HfRe3S6Te2 (P3m1)

HfRe3S6Te2 was derived from ZrMo3S6Te2 (P3m1; itself made from Mo2S3Te by substitution) by replacing Zr by Hf, then replacing Mo by Re.

Structure relaxed by r2SCAN+D3(BJ) in a DFT program. Relaxed separately: the hybrid HSE06+D3(BJ) and rVV10.

Computing times, on virtual CPUs of a shared AMD EPYC server
Method | k-points | One run
r2SCAN+D3(BJ) | 10×10×1 | 63 s on 1 CPU
rVV10 | 10×10×1 | 38 s on 1 CPU
r2SCAN+D3(BJ) (second run) | 10×10×1 | 36 s on 1 CPU
HSE06+D3(BJ) | 10×10×1 | 1.9 min on 4 CPUs
One run is the wall time to compute the 12-atom cell from scratch, at fixed geometry with those k-points, plus any analysis of its bands, orbitals and charges, which differs between methods.

A machine-learned potential finds that this structure, once disturbed, distorts and gains at least 30 meV per atom. The formation energy's elemental references include the S8 molecule. HSE06+D3(BJ): In tests on layered crystals, this functional made a layer's own lattice about 1% too small, and put the layers about 3% too close. HSE06+D3(BJ) tends to make a metal's bands too wide and its moments too large, so a GGA is often nearer to measurement. The density of states is a broadened average over interpolated bands, and can be 20% or more from the value at the Fermi level itself.

The crystal is trigonal (P3m1). Its primitive cell in fractional coordinates:
a, b, c = 3.395, 3.395, 24.677 Å; α, β, γ = 90°, 90°, 120°
S 0.6667 0.3333 0.4381
S 0.6667 0.3333 0.3094
S 0.3333 0.6667 0.1872
S 0.6667 0.3333 0.928
S 0.6667 0.3333 0.8143
S 0.3333 0.6667 0.6912
Hf 0.3333 0.6667 0.3731
Re 0.6667 0.3333 0.1324
Re 0.3333 0.6667 0.8712
Re 0.6667 0.3333 0.6366
Te 0.3333 0.6667 0.0569
Te 0.3333 0.6667 0.5616

Formation energy (eV/atom): r2SCAN+D3(BJ) gives −0.548, HSE06+D3(BJ) gives −0.549, rVV10 gives −0.456
Volume per atom (Å³): r2SCAN+D3(BJ) gives 20.52, HSE06+D3(BJ) gives 18.84, rVV10 gives 21.09
Bulk modulus (GPa): rVV10 gives 42
Density of states within 0.4 eV of E_F (states/eV per atom): r2SCAN+D3(BJ) gives 0.67, HSE06+D3(BJ) gives 0.51, rVV10 gives 0.77
Shear modulus (GPa): rVV10 gives 12

It has no band gap in r2SCAN+D3(BJ). It has none in HSE06+D3(BJ) either.

At 0 K, r2SCAN+D3(BJ) finds no imaginary vibration at the zone centre.